Relaxed structures: Ga3BN3P

In Ga3BN3P, every Ga atom was replaced by Al or In. Each began in the structure of Ga3BN3P, and the atoms and the lattice relaxed within its symmetry.

Ga3BN3P (P3m1), relaxed in PBEsol+D3(BJ)-ATM (our DFT code):
{"group": "P3m1", "cell": {"a": 3.162, "c": 10.501}, "sites": [["B", "1a", 0, 0, 0.5307], ["Ga", "1a", 0, 0, 0.9908], ["Ga", "1b", "1/3", "2/3", 0.2385], ["Ga", "1b", "1/3", "2/3", 0.7445], ["N", "1a", 0, 0, 0.1748], ["N", "1a", 0, 0, 0.6811], ["N", "1b", "1/3", "2/3", 0.9285], ["P", "1b", "1/3", "2/3", 0.4612]]}

Ga3BN3P (P3m1), relaxed in rSCAN (VASP):
{"group": "P3m1", "cell": {"a": 3.185, "c": 10.555}, "sites": [["B", "1a", 0, 0, 0.5307], ["Ga", "1a", 0, 0, 0.9907], ["Ga", "1b", "1/3", "2/3", 0.2381], ["Ga", "1b", "1/3", "2/3", 0.7445], ["N", "1a", 0, 0, 0.1747], ["N", "1a", 0, 0, 0.6813], ["N", "1b", "1/3", "2/3", 0.9286], ["P", "1b", "1/3", "2/3", 0.4614]]}

Ga3BN3P (P3m1), relaxed in HISS (our DFT code):
{"group": "P3m1", "cell": {"a": 3.163, "c": 10.481}, "sites": [["B", "1a", 0, 0, 0.5316], ["Ga", "1a", 0, 0, 0.9902], ["Ga", "1b", "1/3", "2/3", 0.237], ["Ga", "1b", "1/3", "2/3", 0.7445], ["N", "1a", 0, 0, 0.1743], ["N", "1a", 0, 0, 0.6823], ["N", "1b", "1/3", "2/3", 0.9286], ["P", "1b", "1/3", "2/3", 0.4615]]}

Ga3BN3P (P3m1), relaxed in PBEsol+D3 (SIESTA):
{"group": "P3m1", "cell": {"a": 3.178, "c": 10.557}, "sites": [["B", "1a", 0, 0, 0.5309], ["Ga", "1a", 0, 0, 0.9908], ["Ga", "1b", "1/3", "2/3", 0.2386], ["Ga", "1b", "1/3", "2/3", 0.7444], ["N", "1a", 0, 0, 0.1746], ["N", "1a", 0, 0, 0.6812], ["N", "1b", "1/3", "2/3", 0.9283], ["P", "1b", "1/3", "2/3", 0.4611]]}

Al3BN3P (P3m1), relaxed in PBEsol+D3(BJ)-ATM (our DFT code):
{"group": "P3m1", "cell": {"a": 3.118, "c": 10.234}, "sites": [["Al", "1a", 0, 0, 0.9869], ["Al", "1b", "1/3", "2/3", 0.2287], ["Al", "1b", "1/3", "2/3", 0.745], ["B", "1a", 0, 0, 0.5353], ["N", "1a", 0, 0, 0.1721], ["N", "1a", 0, 0, 0.6903], ["N", "1b", "1/3", "2/3", 0.9303], ["P", "1b", "1/3", "2/3", 0.4613]]}

Al3BN3P (P3m1), relaxed in TM (VASP):
{"group": "P3m1", "cell": {"a": 3.126, "c": 10.268}, "sites": [["Al", "1a", 0, 0, 0.9869], ["Al", "1b", "1/3", "2/3", 0.2286], ["Al", "1b", "1/3", "2/3", 0.7449], ["B", "1a", 0, 0, 0.535], ["N", "1a", 0, 0, 0.1721], ["N", "1a", 0, 0, 0.6908], ["N", "1b", "1/3", "2/3", 0.9303], ["P", "1b", "1/3", "2/3", 0.4613]]}

Al3BN3P (P3m1), relaxed in rSCAN (VASP):
{"group": "P3m1", "cell": {"a": 3.127, "c": 10.262}, "sites": [["Al", "1a", 0, 0, 0.9868], ["Al", "1b", "1/3", "2/3", 0.228], ["Al", "1b", "1/3", "2/3", 0.7452], ["B", "1a", 0, 0, 0.5351], ["N", "1a", 0, 0, 0.1719], ["N", "1a", 0, 0, 0.6911], ["N", "1b", "1/3", "2/3", 0.9305], ["P", "1b", "1/3", "2/3", 0.4614]]}

Al3BN3P (P3m1), relaxed in HISS (our DFT code):
{"group": "P3m1", "cell": {"a": 3.116, "c": 10.224}, "sites": [["Al", "1a", 0, 0, 0.9865], ["Al", "1b", "1/3", "2/3", 0.2276], ["Al", "1b", "1/3", "2/3", 0.7452], ["B", "1a", 0, 0, 0.5357], ["N", "1a", 0, 0, 0.1717], ["N", "1a", 0, 0, 0.691], ["N", "1b", "1/3", "2/3", 0.9305], ["P", "1b", "1/3", "2/3", 0.4618]]}

Al3BN3P (P3m1), relaxed in HSE06 (our DFT code):
{"group": "P3m1", "cell": {"a": 3.128, "c": 10.267}, "sites": [["Al", "1a", 0, 0, 0.9867], ["Al", "1b", "1/3", "2/3", 0.2279], ["Al", "1b", "1/3", "2/3", 0.7451], ["B", "1a", 0, 0, 0.5356], ["N", "1a", 0, 0, 0.1718], ["N", "1a", 0, 0, 0.6908], ["N", "1b", "1/3", "2/3", 0.9304], ["P", "1b", "1/3", "2/3", 0.4617]]}

Al3BN3P (P3m1), relaxed in PBEsol+D3 (SIESTA):
{"group": "P3m1", "cell": {"a": 3.13, "c": 10.279}, "sites": [["Al", "1a", 0, 0, 0.987], ["Al", "1b", "1/3", "2/3", 0.229], ["Al", "1b", "1/3", "2/3", 0.7449], ["B", "1a", 0, 0, 0.5354], ["N", "1a", 0, 0, 0.1721], ["N", "1a", 0, 0, 0.6905], ["N", "1b", "1/3", "2/3", 0.9302], ["P", "1b", "1/3", "2/3", 0.461]]}

In3BN3P (P3m1), relaxed in PBEsol+D3(BJ)-ATM (our DFT code):
{"group": "P3m1", "cell": {"a": 3.41, "c": 11.448}, "sites": [["B", "1a", 0, 0, 0.5316], ["In", "1a", 0, 0, 0.9933], ["In", "1b", "1/3", "2/3", 0.25], ["In", "1b", "1/3", "2/3", 0.7383], ["N", "1a", 0, 0, 0.178], ["N", "1a", 0, 0, 0.6663], ["N", "1b", "1/3", "2/3", 0.9229], ["P", "1b", "1/3", "2/3", 0.4696]]}

In3BN3P (P3m1), relaxed in TM (VASP):
{"group": "P3m1", "cell": {"a": 3.436, "c": 11.548}, "sites": [["B", "1a", 0, 0, 0.532], ["In", "1a", 0, 0, 0.9933], ["In", "1b", "1/3", "2/3", 0.2504], ["In", "1b", "1/3", "2/3", 0.7379], ["N", "1a", 0, 0, 0.178], ["N", "1a", 0, 0, 0.6658], ["N", "1b", "1/3", "2/3", 0.9225], ["P", "1b", "1/3", "2/3", 0.4702]]}

In3BN3P (P3m1), relaxed in rSCAN (VASP):
{"group": "P3m1", "cell": {"a": 3.447, "c": 11.505}, "sites": [["B", "1a", 0, 0, 0.5331], ["In", "1a", 0, 0, 0.9925], ["In", "1b", "1/3", "2/3", 0.2489], ["In", "1b", "1/3", "2/3", 0.7376], ["N", "1a", 0, 0, 0.1779], ["N", "1a", 0, 0, 0.6672], ["N", "1b", "1/3", "2/3", 0.923], ["P", "1b", "1/3", "2/3", 0.4698]]}

In3BN3P (P3m1), relaxed in HISS (our DFT code):
{"group": "P3m1", "cell": {"a": 3.42, "c": 11.372}, "sites": [["B", "1a", 0, 0, 0.5328], ["In", "1a", 0, 0, 0.9919], ["In", "1b", "1/3", "2/3", 0.2481], ["In", "1b", "1/3", "2/3", 0.7374], ["N", "1a", 0, 0, 0.1777], ["N", "1a", 0, 0, 0.6689], ["N", "1b", "1/3", "2/3", 0.9234], ["P", "1b", "1/3", "2/3", 0.4697]]}

In3BN3P (P3m1), relaxed in HSE06 (our DFT code):
{"group": "P3m1", "cell": {"a": 3.44, "c": 11.448}, "sites": [["B", "1a", 0, 0, 0.5326], ["In", "1a", 0, 0, 0.9922], ["In", "1b", "1/3", "2/3", 0.2488], ["In", "1b", "1/3", "2/3", 0.7372], ["N", "1a", 0, 0, 0.1779], ["N", "1a", 0, 0, 0.6682], ["N", "1b", "1/3", "2/3", 0.9232], ["P", "1b", "1/3", "2/3", 0.4701]]}

In3BN3P (P3m1), relaxed in PBEsol+D3 (SIESTA):
{"group": "P3m1", "cell": {"a": 3.435, "c": 11.54}, "sites": [["B", "1a", 0, 0, 0.5312], ["In", "1a", 0, 0, 0.9935], ["In", "1b", "1/3", "2/3", 0.2506], ["In", "1b", "1/3", "2/3", 0.7379], ["N", "1a", 0, 0, 0.1783], ["N", "1a", 0, 0, 0.6662], ["N", "1b", "1/3", "2/3", 0.9226], ["P", "1b", "1/3", "2/3", 0.4696]]}

Al3BN3P (P3m1), held on the lattice of Ga3BN3P, relaxed in PBEsol+D3(BJ)-ATM (our DFT code):
{"group": "P3m1", "cell": {"a": 3.162, "c": 10.501}, "sites": [["Al", "1a", 0, 0, 0.9869], ["Al", "1b", "1/3", "2/3", 0.2288], ["Al", "1b", "1/3", "2/3", 0.7451], ["B", "1a", 0, 0, 0.5362], ["N", "1a", 0, 0, 0.1712], ["N", "1a", 0, 0, 0.6895], ["N", "1b", "1/3", "2/3", 0.9294], ["P", "1b", "1/3", "2/3", 0.4629]]}

Al3BN3P (P3m1), held on the lattice of Ga3BN3P, relaxed in TM (VASP):
{"group": "P3m1", "cell": {"a": 3.184, "c": 10.56}, "sites": [["Al", "1a", 0, 0, 0.9868], ["Al", "1b", "1/3", "2/3", 0.2283], ["Al", "1b", "1/3", "2/3", 0.745], ["B", "1a", 0, 0, 0.5361], ["N", "1a", 0, 0, 0.1711], ["N", "1a", 0, 0, 0.6902], ["N", "1b", "1/3", "2/3", 0.9295], ["P", "1b", "1/3", "2/3", 0.4631]]}

Al3BN3P (P3m1), held on the lattice of Ga3BN3P, relaxed in rSCAN (VASP):
{"group": "P3m1", "cell": {"a": 3.185, "c": 10.554}, "sites": [["Al", "1a", 0, 0, 0.9866], ["Al", "1b", "1/3", "2/3", 0.2276], ["Al", "1b", "1/3", "2/3", 0.7453], ["B", "1a", 0, 0, 0.5362], ["N", "1a", 0, 0, 0.1708], ["N", "1a", 0, 0, 0.6906], ["N", "1b", "1/3", "2/3", 0.9297], ["P", "1b", "1/3", "2/3", 0.4632]]}

Al3BN3P (P3m1), held on the lattice of Ga3BN3P, relaxed in HISS (our DFT code):
{"group": "P3m1", "cell": {"a": 3.163, "c": 10.482}, "sites": [["Al", "1a", 0, 0, 0.9864], ["Al", "1b", "1/3", "2/3", 0.2274], ["Al", "1b", "1/3", "2/3", 0.7452], ["B", "1a", 0, 0, 0.5366], ["N", "1a", 0, 0, 0.1708], ["N", "1a", 0, 0, 0.6905], ["N", "1b", "1/3", "2/3", 0.9298], ["P", "1b", "1/3", "2/3", 0.4634]]}

Al3BN3P (P3m1), held on the lattice of Ga3BN3P, relaxed in HSE06 (our DFT code):
{"group": "P3m1", "cell": {"a": 3.182, "c": 10.546}, "sites": [["Al", "1a", 0, 0, 0.9865], ["Al", "1b", "1/3", "2/3", 0.2277], ["Al", "1b", "1/3", "2/3", 0.7451], ["B", "1a", 0, 0, 0.5367], ["N", "1a", 0, 0, 0.1708], ["N", "1a", 0, 0, 0.6902], ["N", "1b", "1/3", "2/3", 0.9296], ["P", "1b", "1/3", "2/3", 0.4635]]}

Al3BN3P (P3m1), held on the lattice of Ga3BN3P, relaxed in PBEsol+D3 (SIESTA):
{"group": "P3m1", "cell": {"a": 3.178, "c": 10.557}, "sites": [["Al", "1a", 0, 0, 0.987], ["Al", "1b", "1/3", "2/3", 0.2292], ["Al", "1b", "1/3", "2/3", 0.745], ["B", "1a", 0, 0, 0.5363], ["N", "1a", 0, 0, 0.1711], ["N", "1a", 0, 0, 0.6896], ["N", "1b", "1/3", "2/3", 0.9293], ["P", "1b", "1/3", "2/3", 0.4625]]}
